Relaxed structures: Sb4S3Te3

Hydrostatic pressure was applied to Sb4S3Te3. The atoms and the lattice relaxed at each pressure.

Sb4S3Te3 (C2/m), at 1 GPa, relaxed in PBE+D3(BJ) (VASP):
{"group": "C2/m", "cell": {"a": 19.879, "b": 4.049, "c": 6.857, "beta": 94.53}, "sites": [["S", "2a", 0, 0, 0], ["S", "4i", 0.1595, 0, 0.359], ["Sb", "4i", 0.0911, 0.5, 0.1703], ["Sb", "4i", 0.1011, 0, 0.6845], ["Te", "2d", 0, 0.5, 0.5], ["Te", "4i", 0.1948, 0.5, 0.8665]]}

Sb4S3Te3 (C2/m), at 2 GPa, relaxed in PBE+D3(BJ) (VASP):
{"group": "C2/m", "cell": {"a": 19.693, "b": 4.027, "c": 6.81, "beta": 94.6}, "sites": [["S", "2a", 0, 0, 0], ["S", "4i", 0.1612, 0, 0.3609], ["Sb", "4i", 0.0922, 0.5, 0.1707], ["Sb", "4i", 0.1012, 0, 0.6864], ["Te", "2d", 0, 0.5, 0.5], ["Te", "4i", 0.1963, 0.5, 0.8661]]}

Sb4S3Te3 (C2/m), at 3 GPa, relaxed in PBE+D3(BJ) (VASP):
{"group": "C2/m", "cell": {"a": 19.551, "b": 4.006, "c": 6.764, "beta": 94.67}, "sites": [["S", "2a", 0, 0, 0], ["S", "4i", 0.1626, 0, 0.3628], ["Sb", "4i", 0.0931, 0.5, 0.1711], ["Sb", "4i", 0.1011, 0, 0.6883], ["Te", "2d", 0, 0.5, 0.5], ["Te", "4i", 0.1975, 0.5, 0.8657]]}

Sb4S3Te3 (C2/m), at 3 GPa, relaxed in r2SCAN+rVV10 (VASP):
{"group": "C2/m", "cell": {"a": 19.854, "b": 4.03, "c": 6.82, "beta": 94.81}, "sites": [["S", "2a", 0, 0, 0], ["S", "4i", 0.1597, 0, 0.3619], ["Sb", "4i", 0.091, 0.5, 0.1719], ["Sb", "4i", 0.1014, 0, 0.6841], ["Te", "2d", 0, 0.5, 0.5], ["Te", "4i", 0.1941, 0.5, 0.8667]]}
